Mg5Cd3S8 (P222)

This crystal was derived from Mg5Cd3S8 (P-4; itself made from Cd3ZnS4 by substitution) by rearranging the Mg and Cd atoms into a pattern of space group P222.

VASP relaxed the cell in PBEsol, with PBE PAW potentials (Mg, S, Cd), a 450 eV cutoff, Gaussian smearing of 0.02 eV. That geometry also served for the hybrid HSE06 (VASP). A copy was also relaxed with the machine-learned potential PET-MAD-S 1.6.

Computing times, on virtual CPUs of a shared server
Method | k-points | One run
PBEsol (VASP) | 4×4×2 | 4.7 min on 2 CPUs
TPSS (VASP) | 4×4×2 | 11 min on 2 CPUs
HSE06 (VASP) | 2×2×1 | 9.2 min on 1 CPU
PET-MAD-S 1.6 | n/a | under 1 s on 1 CPU
One run is the wall time to compute the 16-atom cell from scratch, at fixed geometry with those k-points, plus any analysis of its bands, orbitals and charges, which differs between methods.

The formation energy's elemental references include the S8 molecule.

data_Mg5Cd3S8
_symmetry_space_group_name_H-M 'P222'
_symmetry_Int_Tables_number 16
_cell_length_a 5.695
_cell_length_b 5.726
_cell_length_c 11.449
_cell_angle_alpha 90
_cell_angle_beta 90
_cell_angle_gamma 90
loop_
_atom_site_label
_atom_site_fract_x
_atom_site_fract_y
_atom_site_fract_z
Mg1 0 0 0
Mg2 0 0.5 0.2523
Mg3 0 0 0.5
Mg4 0.5 0.5 0.5
Cd1 0.5 0 0.253
S1 0.2441 0.2565 0.6207
S2 0.2381 0.2495 0.1263
Cd2 0.5 0.5 0

Property | Method and value
Band gap (eV) | PBEsol gives 2.30, HSE06 gives 3.53
Formation energy (eV/atom) | PBEsol gives −1.116, PET-MAD-S 1.6 gives −1.360
Volume per atom (Å³) | PBEsol gives 23.33, PET-MAD-S 1.6 gives 23.63
Bulk modulus (GPa) | PET-MAD-S 1.6 gives 60
Harmonic-mean electron mass (m_e) | PBEsol gives 0.217
Harmonic-mean hole mass (m_e) | PBEsol gives 0.53

In PBEsol the gap is direct; the valence edge is mainly S p; the conduction edge is mainly S s and Cd s.

At 0 K, PET-MAD-S 1.6 finds no imaginary vibration in a supercell of 64 atoms.